Crystal record: Fe4P5O13 (P-1)

This crystal was modelled from Fe4As5O13 (P-1) by replacing As by P.

Method
r2SCAN: meta-GGA DFT (our DFT code), gave the structure
HSE06: hybrid DFT (our DFT code), at the r2SCAN geometry

Computing times, on virtual CPUs of a shared AMD EPYC server
Method | k-points | One run
r2SCAN (our DFT code) | 5×4×5 | 3.7 min on 16 CPUs
r2SCAN (our DFT code, second run) | 5×4×5 | 85 s on 16 CPUs
mBEEF (VASP) | 5×4×5 | not given
HSE06 (our DFT code) | 3×3×3 | 3.2 min on 16 CPUs
One run is the wall time to compute the 44-atom cell from scratch, at fixed geometry with those k-points, plus any analysis of its bands, orbitals and charges, which differs between methods.

The formation energy's elemental references include orthorhombic P. Bulk Fe4P5O13 was computed with parallel spins. At its relaxed geometry under PBEsol, the lower of two antiparallel starts ends about 55 meV per magnetic atom lower, so the moment, gap and stability given are not the ground state's. A review of the runs doubts the band gap from HSE06 (our DFT code), as the result may owe much to the strain of another method's geometry.

Structure
The crystal is triclinic, P-1 (No. 2), with a = 8.839 Å, b = 9.002 Å, c = 9.017 Å, α = 93.3°, β = 117.2°, γ = 112.3°. Its sites are O 2i (0.079, 0.707, 0.682), 2i (0.367, 0.907, 0.040), 2i (0.009, 0.356, 0.660), 2i (0.503, 0.226, 0.631), 2i (0.279, 0.581, 0.571), 2i (0.147, 0.741, 0.138), 2i (0.286, 0.070, 0.722), 2i (0.140, 0.465, 0.228), 2i (0.773, 0.482, 0.029), 2i (0.637, 0.093, 0.428), 2i (0.637, 0.574, 0.197), 2i (0.978, 0.147, 0.115), 2i (0.524, 0.263, 0.118); Fe 1c (0, 1/2, 0), 1g (0, 1/2, 1/2), 2i (0.270, 0.706, 0.385), 2i (0.655, 0.119, 0.201), 2i (0.474, 0.723, 0.108); P 2i (0.097, 0.299, 0.295), 2i (0.173, 0.353, 0.835), 2i (0.205, 0.913, 0.082), 2i (0.537, 0.401, 0.253), 2i (0.301, 0.058, 0.547).

Properties
Property | r2SCAN | HSE06
Band gap (eV) | 0.00 | 0.59
Formation energy (eV/atom) | −1.656 | n/a
Spin moment per atom (μB) | 0.86 | 0.82
Volume per atom (Å³) | 12.88 | n/a

It has no band gap in r2SCAN. The machine-learned potential MACE-MPA-0 has no result, as it relaxes the crystal to another structure. PBEsol+DMFT in the program w2dynamics has no result, as it moved more charge than its fixed density allows.

Stability
At 0 K, PBEsol in our DFT code finds no imaginary vibration at the zone centre.